Relaxed structures: PtTaF6

In PtTaF6, every F atom was replaced by H, Cl or Br. Each began in the structure of PtTaF6, and the atoms and the lattice relaxed within its symmetry.

PtTaCl6 (C2/m), relaxed in rev-vdW-DF2 (VASP):
{"group": "C2/m", "cell": {"a": 11.835, "b": 6.593, "c": 5.504, "beta": 113.88}, "sites": [["Cl", "4i", 0.1804, 0.5, 0.4257], ["Cl", "8j", 0.0956, 0.2457, 0.8357], ["Pt", "2a", 0, 0, 0], ["Ta", "2d", 0, 0.5, 0.5]]}

PtTaBr6 (C2/m), relaxed in rev-vdW-DF2 (VASP):
{"group": "C2/m", "cell": {"a": 12.927, "b": 6.976, "c": 5.8, "beta": 116.5}, "sites": [["Br", "4i", 0.1808, 0.5, 0.9128], ["Br", "8j", 0.0973, 0.244, 0.3426], ["Pt", "2a", 0, 0, 0], ["Ta", "2d", 0, 0.5, 0.5]]}
